Computed properties of Nb2GeAs (P63/mmc)

Nb2GeAs was derived from Nb2CAs (P63/mmc) by replacing C by Ge.

How was it computed?
r2SCAN: meta-GGA DFT (VASP), gave the structure
PBEsol: plane-wave DFT (Quantum ESPRESSO), relaxed for itself
MACE-MPA-0: machine-learned potential, relaxed for itself

Computing times, on virtual CPUs of a shared server
Method | k-points | One run
r2SCAN (VASP) | 12×12×3 | not given
r2SCAN (GPAW) | 12×12×3 | 96 s on 6 CPUs
PBEsol (Quantum ESPRESSO) | 12×12×3 | not given
TPSS (VASP) | 12×12×3 | not given
MACE-MPA-0 | n/a | under 1 s on 1 CPU
One run is the wall time to compute the 8-atom cell from scratch, at fixed geometry with those k-points, plus any analysis of its bands, orbitals and charges, which differs between methods.

A machine-learned potential finds that this structure, once disturbed, distorts and gains at least 79 meV per atom. The density of states is a broadened average over interpolated bands, and can be 20% or more from the value at the Fermi level itself.

What does the calculation predict?
Property | r2SCAN | PBEsol | MACE-MPA-0
Formation energy (eV/atom) | −0.448 | −0.409 | −0.352
Volume per atom (Å³) | 18.09 | 17.67 | 17.98
Bulk modulus (GPa) | n/a | n/a | 141
Density of states at E_F (states/eV per atom) | 0.52 | 0.55 | n/a

It has no band gap in r2SCAN, and the states at the Fermi level are mainly Nb d.

What is known of its stability?
At 0 K, MACE-MPA-0 finds no imaginary vibration in a supercell of 32 atoms.

Where are the atoms?
data_Nb2GeAs
_symmetry_space_group_name_H-M 'P63/mmc'
_symmetry_Int_Tables_number 194
_cell_length_a 3.711
_cell_length_b 3.711
_cell_length_c 12.134
_cell_angle_alpha 90
_cell_angle_beta 90
_cell_angle_gamma 120
loop_
_atom_site_label
_atom_site_fract_x
_atom_site_fract_y
_atom_site_fract_z
Ge1 0 0 0
As1 0.6667 0.3333 0.25
Nb1 0.3333 0.6667 0.1155